Relaxed structures: BaCaNi2Si2

In BaCaNi2Si2, one Ni atom in 8 was replaced by Cu or Au. All runs used one cell of 24 atoms, in which the atoms and the lattice relaxed.

BaCaNi2Si2 (P4mm), relaxed in SG4 (VASP):
{"group": "P4mm", "cell": {"a": 3.97, "c": 8.349}, "sites": [["Ba", "1a", 0, 0, 0.996], ["Ca", "1b", 0.5, 0.5, 0.6041], ["Ni", "2c", 0, 0.5, 0.3294], ["Si", "1a", 0, 0, 0.4665], ["Si", "1b", 0.5, 0.5, 0.1948]]}

BaCaNi2Si2 (P4mm), relaxed in HSE03+SOC (our DFT code):
{"group": "P4mm", "cell": {"a": 4.066, "c": 8.513}, "sites": [["Ba", "1a", 0, 0, 0.0041], ["Ca", "1b", 0.5, 0.5, 0.5967], ["Ni", "2c", 0, 0.5, 0.3297], ["Si", "1a", 0, 0, 0.4498], ["Si", "1b", 0.5, 0.5, 0.2103]]}

BaCaNi2Si2 (P4mm), relaxed in rev-vdW-DF2 (CP2K):
{"group": "P4mm", "cell": {"a": 4.018, "c": 8.315}, "sites": [["Ba", "1a", 0, 0, 0.9896], ["Ca", "1b", 0.5, 0.5, 0.6032], ["Ni", "2c", 0, 0.5, 0.3311], ["Si", "1a", 0, 0, 0.4691], ["Si", "1b", 0.5, 0.5, 0.1961]]}

Cu substituting for Ni in BaCaNi2Si2 (P4mm), 1 in 8, relaxed in r2SCAN (our DFT code):
{"group": "Imm2", "cell": {"a": 8.014, "b": 8.023, "c": 17.377}, "sites": [["Ba", "4c", 0.248, 0.5, 0.7502], ["Ba", "4c", 0.2489, 0.5, 0.2517], ["Ca", "4d", 0, 0.2509, 0.5478], ["Ca", "4d", 0, 0.2512, 0.0487], ["Cu", "2b", 0, 0.5, 0.413], ["Ni", "2a", 0, 0, 0.4156], ["Ni", "2a", 0, 0, 0.9151], ["Ni", "2b", 0, 0.5, 0.9151], ["Ni", "8e", 0.2495, 0.2526, 0.9152], ["Si", "4c", 0.2457, 0, 0.9805], ["Si", "4c", 0.25, 0, 0.4793], ["Si", "4d", 0, 0.2432, 0.3496], ["Si", "4d", 0, 0.2495, 0.8527]]}

Cu substituting for Ni in BaCaNi2Si2 (P4mm), 1 in 8, relaxed in PBEsol (our DFT code):
{"group": "Imm2", "cell": {"a": 7.978, "b": 7.992, "c": 16.443}, "sites": [["Ba", "4c", 0.2476, 0, 0.2459], ["Ba", "4c", 0.2488, 0, 0.7477], ["Ca", "4d", 0, 0.2488, 0.0512], ["Ca", "4d", 0, 0.2491, 0.5521], ["Cu", "2a", 0, 0, 0.9128], ["Ni", "2a", 0, 0, 0.4151], ["Ni", "2b", 0, 0.5, 0.4149], ["Ni", "2b", 0, 0.5, 0.9161], ["Ni", "8e", 0.2492, 0.247, 0.4152], ["Si", "4c", 0.246, 0.5, 0.4855], ["Si", "4c", 0.2499, 0, 0.4849], ["Si", "4d", 0, 0.2506, 0.3478], ["Si", "4d", 0, 0.257, 0.8451]]}

Cu substituting for Ni in BaCaNi2Si2 (P4mm), 1 in 8, relaxed in SG4 (VASP):
{"group": "Imm2", "cell": {"a": 7.995, "b": 8.008, "c": 16.341}, "sites": [["Ba", "4c", 0.2474, 0, 0.2457], ["Ba", "4c", 0.249, 0, 0.7475], ["Ca", "4d", 0, 0.2489, 0.5531], ["Ca", "4d", 0, 0.2491, 0.0521], ["Cu", "2a", 0, 0, 0.9126], ["Ni", "2a", 0, 0, 0.4148], ["Ni", "2b", 0, 0.5, 0.4148], ["Ni", "2b", 0, 0.5, 0.9157], ["Ni", "8e", 0.2495, 0.2475, 0.415], ["Si", "4c", 0.2459, 0.5, 0.486], ["Si", "4c", 0.2499, 0, 0.4848], ["Si", "4d", 0, 0.2506, 0.3475], ["Si", "4d", 0, 0.2571, 0.8445]]}

Cu substituting for Ni in BaCaNi2Si2 (P4mm), 1 in 8, relaxed in r2SCAN+SOC (our DFT code):
{"group": "Imm2", "cell": {"a": 8.015, "b": 8.025, "c": 17.361}, "sites": [["Ba", "4c", 0.248, 0, 0.7501], ["Ba", "4c", 0.2489, 0, 0.2517], ["Ca", "4d", 0, 0.2489, 0.0487], ["Ca", "4d", 0, 0.249, 0.5478], ["Cu", "2a", 0, 0, 0.4131], ["Ni", "2a", 0, 0, 0.9151], ["Ni", "2b", 0, 0.5, 0.4157], ["Ni", "2b", 0, 0.5, 0.915], ["Ni", "8e", 0.2494, 0.2473, 0.9152], ["Si", "4c", 0.2456, 0.5, 0.9805], ["Si", "4c", 0.25, 0.5, 0.4794], ["Si", "4d", 0, 0.2505, 0.8526], ["Si", "4d", 0, 0.2569, 0.3496]]}

Cu substituting for Ni in BaCaNi2Si2 (P4mm), 1 in 8, relaxed in HSE06 (our DFT code):
{"group": "Imm2", "cell": {"a": 8.137, "b": 8.145, "c": 17.005}, "sites": [["Ba", "4c", 0.2467, 0.5, 0.7503], ["Ba", "4c", 0.2499, 0.5, 0.2532], ["Ca", "4d", 0, 0.2494, 0.5475], ["Ca", "4d", 0, 0.253, 0.0499], ["Cu", "2b", 0, 0.5, 0.4124], ["Ni", "2a", 0, 0, 0.4137], ["Ni", "2a", 0, 0, 0.9166], ["Ni", "2b", 0, 0.5, 0.9147], ["Ni", "8e", 0.2487, 0.2514, 0.4151], ["Si", "4c", 0.2439, 0, 0.9799], ["Si", "4c", 0.2495, 0, 0.473], ["Si", "4d", 0, 0.241, 0.3502], ["Si", "4d", 0, 0.2489, 0.8573]]}

Cu substituting for Ni in BaCaNi2Si2 (P4mm), 1 in 8, relaxed in HSE03+SOC (our DFT code):
{"group": "Imm2", "cell": {"a": 8.141, "b": 8.15, "c": 16.948}, "sites": [["Ba", "4c", 0.2467, 0.5, 0.7499], ["Ba", "4c", 0.25, 0.5, 0.2527], ["Ca", "4d", 0, 0.2495, 0.5477], ["Ca", "4d", 0, 0.253, 0.0499], ["Cu", "2b", 0, 0.5, 0.4126], ["Ni", "2a", 0, 0, 0.4139], ["Ni", "2a", 0, 0, 0.9165], ["Ni", "2b", 0, 0.5, 0.9147], ["Ni", "8e", 0.2487, 0.2512, 0.4151], ["Si", "4c", 0.2439, 0, 0.9805], ["Si", "4c", 0.2496, 0, 0.4738], ["Si", "4d", 0, 0.2412, 0.3499], ["Si", "4d", 0, 0.249, 0.8567]]}

Cu substituting for Ni in BaCaNi2Si2 (P4mm), 1 in 8, relaxed in rev-vdW-DF2 (CP2K):
{"group": "Imm2", "cell": {"a": 8.1, "b": 8.116, "c": 16.287}, "sites": [["Ba", "4c", 0.2469, 0, 0.2428], ["Ba", "4c", 0.2498, 0, 0.7448], ["Ca", "4d", 0, 0.2487, 0.5523], ["Ca", "4d", 0, 0.2495, 0.0511], ["Cu", "2a", 0, 0, 0.9123], ["Ni", "2a", 0, 0, 0.4159], ["Ni", "2b", 0, 0.5, 0.4163], ["Ni", "2b", 0, 0.5, 0.9164], ["Ni", "8e", 0.2497, 0.2526, 0.9159], ["Si", "4c", 0.2457, 0.5, 0.4876], ["Si", "4c", 0.2498, 0, 0.4858], ["Si", "4d", 0, 0.2506, 0.349], ["Si", "4d", 0, 0.258, 0.8444]]}

Au substituting for Ni in BaCaNi2Si2 (P4mm), 1 in 8, relaxed in r2SCAN (our DFT code):
{"group": "Imm2", "cell": {"a": 8.057, "b": 8.076, "c": 17.313}, "sites": [["Au", "2a", 0, 0, 0.9133], ["Ba", "4c", 0.243, 0, 0.2478], ["Ba", "4c", 0.2475, 0.5, 0.2516], ["Ca", "4d", 0, 0.2417, 0.5495], ["Ca", "4d", 0, 0.256, 0.0485], ["Ni", "2a", 0, 0, 0.4142], ["Ni", "2b", 0, 0.5, 0.417], ["Ni", "2b", 0, 0.5, 0.9148], ["Ni", "8e", 0.2473, 0.2455, 0.9152], ["Si", "4c", 0.2349, 0.5, 0.4884], ["Si", "4c", 0.2494, 0, 0.4757], ["Si", "4d", 0, 0.2505, 0.3547], ["Si", "4d", 0, 0.269, 0.8439]]}

Au substituting for Ni in BaCaNi2Si2 (P4mm), 1 in 8, relaxed in PBEsol (our DFT code):
{"group": "Imm2", "cell": {"a": 8.024, "b": 8.042, "c": 16.364}, "sites": [["Au", "2b", 0, 0.5, 0.913], ["Ba", "4c", 0.2417, 0.5, 0.2435], ["Ba", "4c", 0.2469, 0, 0.2472], ["Ca", "4d", 0, 0.2444, 0.052], ["Ca", "4d", 0, 0.2578, 0.5535], ["Ni", "2a", 0, 0, 0.417], ["Ni", "2a", 0, 0, 0.915], ["Ni", "2b", 0, 0.5, 0.4143], ["Ni", "8e", 0.2467, 0.2542, 0.9152], ["Si", "4c", 0.2353, 0, 0.4939], ["Si", "4c", 0.2492, 0.5, 0.481], ["Si", "4d", 0, 0.2311, 0.8386], ["Si", "4d", 0, 0.2494, 0.3503]]}

Au substituting for Ni in BaCaNi2Si2 (P4mm), 1 in 8, relaxed in SG4 (VASP):
{"group": "Imm2", "cell": {"a": 8.028, "b": 8.045, "c": 16.356}, "sites": [["Au", "2a", 0, 0, 0.9129], ["Ba", "4c", 0.2418, 0, 0.2438], ["Ba", "4c", 0.2469, 0.5, 0.2476], ["Ca", "4d", 0, 0.2424, 0.5542], ["Ca", "4d", 0, 0.2556, 0.0526], ["Ni", "2a", 0, 0, 0.4141], ["Ni", "2b", 0, 0.5, 0.4168], ["Ni", "2b", 0, 0.5, 0.9147], ["Ni", "8e", 0.2466, 0.2454, 0.9149], ["Si", "4c", 0.2357, 0.5, 0.4938], ["Si", "4c", 0.2492, 0, 0.4806], ["Si", "4d", 0, 0.2506, 0.3501], ["Si", "4d", 0, 0.2685, 0.8384]]}

Au substituting for Ni in BaCaNi2Si2 (P4mm), 1 in 8, relaxed in r2SCAN+SOC (our DFT code):
{"group": "Imm2", "cell": {"a": 8.057, "b": 8.075, "c": 17.294}, "sites": [["Au", "2a", 0, 0, 0.4134], ["Ba", "4c", 0.2432, 0, 0.7478], ["Ba", "4c", 0.2476, 0.5, 0.7516], ["Ca", "4d", 0, 0.2417, 0.0495], ["Ca", "4d", 0, 0.2559, 0.5485], ["Ni", "2a", 0, 0, 0.9141], ["Ni", "2b", 0, 0.5, 0.4147], ["Ni", "2b", 0, 0.5, 0.917], ["Ni", "8e", 0.2471, 0.2452, 0.4152], ["Si", "4c", 0.2354, 0.5, 0.9885], ["Si", "4c", 0.2494, 0, 0.9757], ["Si", "4d", 0, 0.2505, 0.8546], ["Si", "4d", 0, 0.2683, 0.344]]}

Au substituting for Ni in BaCaNi2Si2 (P4mm), 1 in 8, relaxed in HSE06 (our DFT code):
{"group": "Imm2", "cell": {"a": 8.133, "b": 8.139, "c": 17.027}, "sites": [["Au", "2a", 0, 0, 0.9138], ["Ba", "4c", 0.2432, 0, 0.2475], ["Ba", "4c", 0.2465, 0.5, 0.2526], ["Ca", "4d", 0, 0.2408, 0.5509], ["Ca", "4d", 0, 0.2583, 0.0487], ["Ni", "2a", 0, 0, 0.4136], ["Ni", "2b", 0, 0.5, 0.4185], ["Ni", "2b", 0, 0.5, 0.913], ["Ni", "8e", 0.2456, 0.2394, 0.9148], ["Si", "4c", 0.2339, 0.5, 0.4895], ["Si", "4c", 0.2499, 0.5, 0.97], ["Si", "4d", 0, 0.2511, 0.358], ["Si", "4d", 0, 0.2698, 0.844]]}

Au substituting for Ni in BaCaNi2Si2 (P4mm), 1 in 8, relaxed in HSE03+SOC (our DFT code):
{"group": "Imm2", "cell": {"a": 8.138, "b": 8.15, "c": 16.986}, "sites": [["Au", "2b", 0, 0.5, 0.4138], ["Ba", "4c", 0.2434, 0.5, 0.7474], ["Ba", "4c", 0.2468, 0, 0.7522], ["Ca", "4d", 0, 0.2423, 0.5489], ["Ca", "4d", 0, 0.259, 0.0508], ["Ni", "2a", 0, 0, 0.4133], ["Ni", "2a", 0, 0, 0.918], ["Ni", "2b", 0, 0.5, 0.9136], ["Ni", "8e", 0.2458, 0.2594, 0.4149], ["Si", "4c", 0.2344, 0, 0.9892], ["Si", "4c", 0.25, 0.5, 0.9709], ["Si", "4d", 0, 0.2312, 0.3442], ["Si", "4d", 0, 0.249, 0.8574]]}

Au substituting for Ni in BaCaNi2Si2 (P4mm), 1 in 8, relaxed in rev-vdW-DF2 (CP2K):
{"group": "Imm2", "cell": {"a": 8.135, "b": 8.158, "c": 16.276}, "sites": [["Au", "2a", 0, 0, 0.9129], ["Ba", "4c", 0.2422, 0, 0.2408], ["Ba", "4c", 0.2473, 0.5, 0.2449], ["Ca", "4d", 0, 0.242, 0.5533], ["Ca", "4d", 0, 0.2557, 0.0514], ["Ni", "2a", 0, 0, 0.4147], ["Ni", "2b", 0, 0.5, 0.4184], ["Ni", "2b", 0, 0.5, 0.9156], ["Ni", "8e", 0.2469, 0.2452, 0.9159], ["Si", "4c", 0.2357, 0.5, 0.4957], ["Si", "4c", 0.2492, 0, 0.4818], ["Si", "4d", 0, 0.2511, 0.351], ["Si", "4d", 0, 0.2692, 0.8388]]}
